Crystal record: TiWAlSn3 (Cc)

TiWAlSn3 was modelled from TiWSn4 (Fdd2; itself made from VSn2 by substitution) by replacing 25% of the Sn by Al in an ordered pattern.

Method
We optimised the atoms and lattice with plane-wave PBEsol in Quantum ESPRESSO, keeping the symmetry. For comparison we relaxed it with the machine-learned potential PET-OMAD-S.

Computing times, on virtual CPUs of a shared server
Method | k-points | One run
PBEsol (Quantum ESPRESSO) | 6×6×6 | 7.2 min on 16 CPUs
revTPSS (VASP) | 6×6×6 | not given
PET-OMAD-S | n/a | under 1 s on 1 CPU
One run is the wall time to compute the 12-atom cell from scratch, at fixed geometry with those k-points, plus any analysis of its bands, orbitals and charges, which differs between methods.

The density of states is a broadened average over interpolated bands, and can be 20% or more from the value at the Fermi level itself.

Structure
data_TiWAlSn3
_symmetry_space_group_name_H-M 'Cc'
_symmetry_Int_Tables_number 9
_cell_length_a 9.418
_cell_length_b 5.518
_cell_length_c 10.292
_cell_angle_alpha 90
_cell_angle_beta 115.77
_cell_angle_gamma 90
loop_
_atom_site_label
_atom_site_fract_x
_atom_site_fract_y
_atom_site_fract_z
Ti1 0.498 0.1322 0.2428
Sn1 0.4575 0.1165 0.5001
Al1 0.2916 0.3806 0.0011
Sn2 0.038 0.1319 0.3326
Sn3 0.2108 0.1192 0.6677
W1 0.2541 0.3798 0.2556

Stability
At 0 K, PET-OMAD-S finds no imaginary vibration in a supercell of 48 atoms.

Properties
Method | Formation energy (eV/atom) | Volume per atom (Å³) | Bulk modulus (GPa) | Density of states within 0.4 eV of E_F (states/eV per atom)
PBEsol | −0.057 | 20.07 | n/a | 0.57
PET-OMAD-S | −0.040 | 20.06 | 105 | n/a

It has no band gap in PBEsol, and the states at the Fermi level are mainly Ti d, Sn p and W d.